Relaxed structures: SrCo3B2

One point defect at a time was put into SrCo3B2: B vacancy; Co vacancy; Sr vacancy. The perfect cell has 36 atoms. Its lattice was held, and the atoms relaxed.

SrCo3B2 (P6/mmm), relaxed in r2SCAN:
{"group": "P6/mmm", "cell": {"a": 5.285, "c": 2.758}, "sites": [["B", "2c", "1/3", "2/3", 0], ["Co", "3g", 0, 0.5, 0.5], ["Sr", "1a", 0, 0, 0]]}

SrCo3B2 (P6/mmm), relaxed in PBEsol:
{"group": "P6/mmm", "cell": {"a": 5.251, "c": 2.749}, "sites": [["B", "2c", "1/3", "2/3", 0], ["Co", "3g", 0, 0.5, 0.5], ["Sr", "1a", 0, 0, 0]]}

SrCo3B2 (P6/mmm), relaxed in r2SCAN+rVV10:
{"group": "P6/mmm", "cell": {"a": 5.27, "c": 2.752}, "sites": [["B", "2c", "1/3", "2/3", 0], ["Co", "3g", 0, 0.5, 0.5], ["Sr", "1a", 0, 0, 0]]}

A neutral B vacancy in SrCo3B2 (P6/mmm), 36-atom cell, relaxed in r2SCAN:
{"group": "R32", "cell": {"a": 9.154, "c": 16.55}, "sites": [["B", "3a", 0, 0, 0], ["B", "6c", 0, 0, 0.166], ["B", "6c", 0, 0, 0.3334], ["B", "9d", 0, 0.3353, 0], ["B", "9e", 0, 0.3261, 0.5], ["Co", "18f", 0.0003, 0.1688, 0.4115], ["Co", "18f", 0.0006, 0.1671, 0.7524], ["Co", "18f", 0.0006, 0.1671, 0.9164], ["Sr", "9d", 0, 0.6689, 0], ["Sr", "9e", 0, 0.6739, 0.5]]}

A neutral B vacancy in SrCo3B2 (P6/mmm), 36-atom cell, relaxed in PBEsol:
{"group": "R32", "cell": {"a": 9.096, "c": 16.496}, "sites": [["B", "3b", 0, 0, 0.5], ["B", "6c", 0, 0, 0.1669], ["B", "6c", 0, 0, 0.3343], ["B", "9d", 0, 0.3262, 0], ["B", "9e", 0, 0.3361, 0.5], ["Co", "18f", 0.0004, 0.1678, 0.9126], ["Co", "18f", 0.0006, 0.1669, 0.2523], ["Co", "18f", 0.0007, 0.1675, 0.4166], ["Sr", "9d", 0, 0.6722, 0], ["Sr", "9e", 0, 0.6681, 0.5]]}

A neutral B vacancy in SrCo3B2 (P6/mmm), 36-atom cell, relaxed in r2SCAN+rVV10:
{"group": "R32", "cell": {"a": 9.128, "c": 16.514}, "sites": [["B", "3b", 0, 0, 0.5], ["B", "6c", 0, 0, 0.1666], ["B", "6c", 0, 0, 0.3341], ["B", "9d", 0, 0.326, 0], ["B", "9e", 0, 0.3356, 0.5], ["Co", "18f", 0.0004, 0.1683, 0.9119], ["Co", "18f", 0.0006, 0.167, 0.2523], ["Co", "18f", 0.0006, 0.1672, 0.4165], ["Sr", "9d", 0, 0.6733, 0], ["Sr", "9e", 0, 0.6686, 0.5]]}

A neutral Co vacancy in SrCo3B2 (P6/mmm), 36-atom cell, relaxed in r2SCAN:
{"group": "C2/m", "cell": {"a": 12.234, "b": 9.154, "c": 7.64, "beta": 110.63}, "sites": [["B", "8j", 0.0828, 0.1665, 0.9175], ["B", "8j", 0.0855, 0.3365, 0.415], ["B", "8j", 0.249, 0.1665, 0.7509], ["Co", "2a", 0, 0, 0], ["Co", "4e", 0.25, 0.25, 0], ["Co", "4f", 0.25, 0.25, 0.5], ["Co", "4i", 0.1673, 0, 0.8403], ["Co", "4i", 0.172, 0.5, 0.326], ["Co", "8j", 0.0801, 0.2479, 0.6607], ["Co", "8j", 0.0836, 0.2507, 0.1663], ["Sr", "4i", 0.0783, 0.5, 0.9039], ["Sr", "4i", 0.0824, 0, 0.4145], ["Sr", "4i", 0.2445, 0.5, 0.7413]]}

A neutral Co vacancy in SrCo3B2 (P6/mmm), 36-atom cell, relaxed in PBEsol:
{"group": "C2/m", "cell": {"a": 12.187, "b": 9.096, "c": 7.603, "beta": 110.79}, "sites": [["B", "8j", 0.0827, 0.1671, 0.9173], ["B", "8j", 0.0847, 0.3394, 0.4162], ["B", "8j", 0.2483, 0.1672, 0.7507], ["Co", "2a", 0, 0, 0], ["Co", "4e", 0.25, 0.25, 0], ["Co", "4f", 0.25, 0.25, 0.5], ["Co", "4i", 0.167, 0, 0.8398], ["Co", "4i", 0.1722, 0.5, 0.3266], ["Co", "8j", 0.0796, 0.248, 0.6603], ["Co", "8j", 0.0838, 0.2512, 0.1669], ["Sr", "4i", 0.0788, 0.5, 0.9048], ["Sr", "4i", 0.0826, 0, 0.4145], ["Sr", "4i", 0.2449, 0.5, 0.7422]]}

A neutral Co vacancy in SrCo3B2 (P6/mmm), 36-atom cell, relaxed in r2SCAN+rVV10:
{"group": "C2/m", "cell": {"a": 12.206, "b": 9.128, "c": 7.621, "beta": 110.67}, "sites": [["B", "8j", 0.0828, 0.1667, 0.9175], ["B", "8j", 0.0852, 0.3378, 0.4154], ["B", "8j", 0.2489, 0.1667, 0.7508], ["Co", "2a", 0, 0, 0], ["Co", "4e", 0.25, 0.25, 0], ["Co", "4f", 0.25, 0.25, 0.5], ["Co", "4i", 0.1672, 0, 0.8401], ["Co", "4i", 0.172, 0.5, 0.3263], ["Co", "8j", 0.0801, 0.2481, 0.6608], ["Co", "8j", 0.0836, 0.2509, 0.1665], ["Sr", "4i", 0.0786, 0.5, 0.9045], ["Sr", "4i", 0.0825, 0, 0.4147], ["Sr", "4i", 0.2447, 0.5, 0.7418]]}

A neutral Sr vacancy in SrCo3B2 (P6/mmm), 36-atom cell, relaxed in r2SCAN:
{"group": "R-3m", "cell": {"a": 9.154, "c": 16.55}, "sites": [["B", "18f", 0, 0.3336, 0], ["B", "18g", 0, 0.3339, 0.5], ["Co", "18h", 0.0001, 0.5, 0.0853], ["Co", "18h", 0.0057, 0.5028, 0.2529], ["Co", "18h", 0.0059, 0.503, 0.4168], ["Sr", "3b", 0, 0, 0.5], ["Sr", "6c", 0, 0, 0.1265], ["Sr", "6c", 0, 0, 0.3217]]}

A neutral Sr vacancy in SrCo3B2 (P6/mmm), 36-atom cell, relaxed in PBEsol:
{"group": "R-3m", "cell": {"a": 9.096, "c": 16.496}, "sites": [["B", "18f", 0, 0.334, 0], ["B", "18g", 0, 0.3339, 0.5], ["Co", "18h", 0.0003, 0.5001, 0.9146], ["Co", "18h", 0.0053, 0.5027, 0.2528], ["Co", "18h", 0.0059, 0.5029, 0.4167], ["Sr", "3b", 0, 0, 0.5], ["Sr", "6c", 0, 0, 0.1272], ["Sr", "6c", 0, 0, 0.3221]]}

A neutral Sr vacancy in SrCo3B2 (P6/mmm), 36-atom cell, relaxed in r2SCAN+rVV10:
{"group": "R-3m", "cell": {"a": 9.128, "c": 16.514}, "sites": [["B", "18f", 0, 0.3336, 0], ["B", "18g", 0, 0.3339, 0.5], ["Co", "18h", 0, 0.5, 0.0853], ["Co", "18h", 0.0055, 0.5028, 0.2528], ["Co", "18h", 0.0059, 0.5029, 0.4167], ["Sr", "3b", 0, 0, 0.5], ["Sr", "6c", 0, 0, 0.1269], ["Sr", "6c", 0, 0, 0.3219]]}
